Crystal record: Sc6GaC2Bi (P4/mmm)

The starting structure is that of Sc3SnC (Pm-3m), with Sn replaced by equal parts of Ga and Bi in one ordered arrangement.

How was it computed?
We optimised the atoms and lattice with plane-wave PBEsol in VASP, keeping the symmetry. For comparison we relaxed it with the machine-learned potential PET-MAD-S 1.6.

Computing times, on virtual CPUs of a shared server
Method | k-points | One run
PBEsol (VASP) | 7×7×4 | 5.1 min on 1 CPU
TPSS (VASP) | 7×7×4 | 7.2 min on 4 CPUs
PET-MAD-S 1.6 | n/a | under 1 s on 1 CPU
One run is the wall time to compute the 10-atom cell from scratch, at fixed geometry with those k-points, plus any analysis of its bands, orbitals and charges, which differs between methods.

The density of states is a broadened average over interpolated bands, and can be 20% or more from the value at the Fermi level itself. The formation energy's elemental references include diamond-cubic C. The k-mesh alone can make changes of about 3% in the density of states, so its trend here is hardly resolved.

Where are the atoms?
The crystal is tetragonal, P4/mmm (No. 123), with a = 4.475 Å, c = 8.927 Å. Its sites are C 2h (1/2, 1/2, 0.250); Sc 1c (1/2, 1/2, 0), 4i (0, 1/2, 0.262), 1d (1/2, 1/2, 1/2); Ga 1b (0, 0, 1/2); Bi 1a (0, 0, 0).

What does the calculation predict?
Property | Method and value
Formation energy (eV/atom) | PBEsol gives −0.749, PET-MAD-S 1.6 gives −0.851
Volume per atom (Å³) | PBEsol gives 17.88, PET-MAD-S 1.6 gives 18.31
Bulk modulus (GPa) | PET-MAD-S 1.6 gives 97
Density of states at E_F (states/eV per atom) | PBEsol gives 0.50

It has no band gap in PBEsol, and the states at the Fermi level are mainly Sc d.

What is known of its stability?
At 0 K, PET-MAD-S 1.6 finds no imaginary vibration in a supercell of 40 atoms.